Magnetic moments of DyV2Fe10 (Immm)

The starting structure is Materials Project mp-1225356.

VASP relaxed the atoms and the lattice in PBE, with PBE PAW potentials (V_pv, Fe_pv, Dy_3), a 520 eV cutoff, Gaussian smearing of 0.1 eV and 6×6×6 k-points along the computed cell's own vectors. The spins are collinear and spin–orbit coupling is left out, so no moment has an orbital part. An atom's moment is the part within a sphere round it, so the atoms' moments needn't add up to the cell's. In a test, such moments on V to Ni lay typically 0.2 to 0.4 μB from measured ordered moments. In a test, a search of spin orders like the one below ended with antiparallel spins for three in four known antiferromagnets, and with parallel ones for seven in eight ferromagnets.

Computing times, on virtual CPUs of a shared server
Method | k-points | Work | Runs | Total CPU time
PBE (VASP) | 6×6×6 | 1 cell of 13 atoms, relaxed | 6 | 54 h
A total includes any relaxation, mostly from another method's geometry, and further runs for band edges, spin states, other properties or references, whose cells and meshes can differ.

The 4f electrons of Dy are frozen in the core, as in Dy³⁺, so no computed moment includes theirs. By Hund's rules the free ion has 10 μB, from spin and orbit together, and a crystal's field can lower that. The PBE formation energy is against the pure elements, each relaxed by the same method, and has no fitted corrections. In a test on known compounds, such values lay typically 0.05 eV per atom from measured enthalpies, and over 0.18 in one case of ten. It doesn't show whether the crystal is stable against other compounds.

The crystal is orthorhombic, Immm (No. 71), with a = 4.674 Å, b = 8.417 Å, c = 8.495 Å. These and the sites are of the conventional cell, and the computed one has 13 atoms.

Element | Site | Position | Spin moment in PBE, without the 4f electrons of Dy (μB)
V | 4i | 0, 0, 0.3592 | −1.02
Fe | 8k | 1/4, 1/4, 1/4 | 1.70
Fe | 4h | 1/2, 0.2256, 0 | 2.05
Fe | 4j | 1/2, 0, 0.2286 | 2.00
Fe | 4g | 0, 0.3590, 0 | 2.38
Dy | 2a | 0, 0, 0 | −0.36

Property | Method and value
Net spin moment of the 13-atom cell, without the 4f electrons of Dy | PBE gives 16.63 μB
Formation energy | PBE gives −0.075 eV/atom
Volume | PBE gives 12.86 Å³ per atom

In PBE the state given has antiparallel spins that don't cancel, and no gap or one of under 0.1 eV. Its spins started with sizes of 2.5 μB on V and 3 μB on Fe. The crystal was first relaxed from a start with parallel spins, and two other patterns of signs were then tried at that geometry. The first state is the one given. The nearest other had antiparallel spins that cancel, and lay 93 meV per atom of Fe or V above it. An order that wasn't tried may lie lower. The relaxation kept the symmetry of the atoms and their starting spins. Any distortions of under 0.02 Å were then averaged out.